Relaxed structures: Li8ZrO6

In Li8ZrO6, every Zr atom was replaced by Ti, Hf or Pb. Each began in the structure of Li8ZrO6, and the atoms and the lattice relaxed within its symmetry.

Li8ZrO6 (R-3), relaxed in PBE (VASP):
{"group": "R-3", "cell": {"a": 5.508, "c": 15.567}, "sites": [["Li", "6c", 0, 0, 0.3457], ["Li", "18f", 0.0189, 0.3744, 0.8785], ["O", "18f", 0.0117, 0.3169, 0.0815], ["Zr", "3a", 0, 0, 0]]}

Li8TiO6 (R-3), relaxed in PBE (VASP):
{"group": "R-3", "cell": {"a": 5.391, "c": 15.084}, "sites": [["Li", "6c", 0, 0, 0.3413], ["Li", "18f", 0.0166, 0.6457, 0.8814], ["O", "18f", 0.0102, 0.7012, 0.0782], ["Ti", "3a", 0, 0, 0]]}

Li8PbO6 (R-3), relaxed in PBE (VASP):
{"group": "R-3", "cell": {"a": 5.591, "c": 15.841}, "sites": [["Li", "6c", 0, 0, 0.3518], ["Li", "18f", 0.0169, 0.7055, 0.2123], ["O", "18f", 0.0073, 0.6503, 0.7512], ["Pb", "3a", 0, 0, 0]]}
